Magnetic moments of TaWFe4 (P-3m1)

The starting structure is Materials Project mp-1217935.

VASP relaxed the atoms and the lattice in PBE, with PBE PAW potentials (Fe_pv, Ta_pv, W_sv), a 520 eV cutoff, Gaussian smearing of 0.1 eV and 7×7×4 k-points along the computed cell's own vectors. The spins are collinear and spin–orbit coupling is left out, so no moment has an orbital part. An atom's moment is the part within a sphere round it, so the atoms' moments needn't add up to the cell's. In a test, such moments on V to Ni lay typically 0.2 to 0.4 μB from measured ordered moments. In a test, a search of spin orders like the one below ended with antiparallel spins for three in four known antiferromagnets, and with parallel ones for seven in eight ferromagnets.

Computing times, on virtual CPUs of a shared Intel Xeon server
Method | k-points | Work | Runs | Total CPU time
PBE (VASP) | 7×7×4 | 1 cell of 12 atoms, relaxed | 7 | 33 h
A total includes any relaxation, mostly from another method's geometry, and further runs for band edges, spin states, other properties or references, whose cells and meshes can differ.

The PBE formation energy is against the pure elements, each relaxed by the same method, and has no fitted corrections. In a test on known compounds, such values lay typically 0.05 eV per atom from measured enthalpies, and over 0.18 in one case of ten. It doesn't show whether the crystal is stable against other compounds.

The crystal is trigonal, P-3m1 (No. 164), with a = 4.734 Å, c = 7.807 Å. These and the sites are of the conventional cell, and the computed one has 12 atoms.

Element | Site | Position | Spin moment in PBE (μB)
Fe | 1b | 0, 0, 1/2 | 1.11
Fe | 1a | 0, 0, 0 | −1.65
Fe | 6i | 0.3394, 0.1697, 0.2488 | 1.25
Ta | 2d | 1/3, 2/3, 0.4271 | −0.18
W | 2d | 1/3, 2/3, 0.0578 | −0.03

Net spin moment of the 12-atom cell: PBE gives 6.38 μB
Formation energy: PBE gives −0.118 eV/atom
Volume: PBE gives 12.63 Å³ per atom

In PBE the state given has antiparallel spins that don't cancel, and no gap or one of under 0.1 eV. Its spins started with sizes of 3 μB on Fe. The crystal was first relaxed from a start with parallel spins, and two other patterns of signs were then tried at that geometry. The first state is the one given. The nearest other had antiparallel spins that cancel, and lay 10 meV per atom of Fe above it. An order that wasn't tried may lie lower. The relaxation kept the symmetry of the atoms and their starting spins. Any distortions of under 0.02 Å were then averaged out.